Monoclinic Sn2GeSiO8 from first principles

The starting structure is that of SiO2 (P4_2/mnm), with 1/2 of the Si replaced by Sn and 1/4 of the Si replaced by Ge in one ordered arrangement.

How was it computed?
PBEsol: plane-wave DFT (VASP), gave the structure
HSE06@PBE: hybrid DFT (GPAW), at the PBEsol geometry
MACE-MPA-0: machine-learned potential, relaxed for itself

Where are the atoms?
The crystal is monoclinic (P2/m). Its primitive cell in fractional coordinates:
a, b, c = 4.545, 3.009, 9.105 Å; α, β, γ = 90°, 91.26°, 90°
O 0.2958 0 0.6489
O 0.1774 0.5 0.9134
O 0.7239 0 0.8622
O 0.8169 0.5 0.5935
O 0.2761 0 0.1378
O 0.1831 0.5 0.4065
O 0.7042 0 0.3511
O 0.8226 0.5 0.0866
Si 0 0 0
Ge 0 0 0.5
Sn 0.5029 0.5 0.7569
Sn 0.4971 0.5 0.2431

What is known of its stability?
At 0 K, PBEsol finds no imaginary vibration at the zone centre.

What does the calculation predict?
Property | Method and value
Band gap (eV) | PBEsol gives 1.43, HSE06@PBE gives 3.30
Formation energy (eV/atom) | PBEsol gives −1.948, MACE-MPA-0 gives −1.963
Volume per atom (Å³) | PBEsol gives 10.37, MACE-MPA-0 gives 10.67
Mean static permittivity | PBEsol gives 13.6
Bulk modulus (GPa) | PBEsol gives 225, MACE-MPA-0 gives 204
Harmonic-mean electron mass (m_e) | PBEsol gives 0.228

In PBEsol the gap is direct; the valence edge is mainly O p; the conduction edge is mainly O s, Sn s and Ge s.

Computing times, on virtual CPUs of a shared server
Method | k-points | One run
PBEsol (VASP) | 6×8×3 | not given
MS2 (GPAW) | 6×8×3 | 3.3 min on 8 CPUs
HSE06@PBE (GPAW) | 3×5×2 | 2.8 min on 4 CPUs
MACE-MPA-0 | n/a | under 1 s on 1 CPU
One run is the wall time to compute the 12-atom cell from scratch, at fixed geometry with those k-points, plus any analysis of its bands, orbitals and charges, which differs between methods.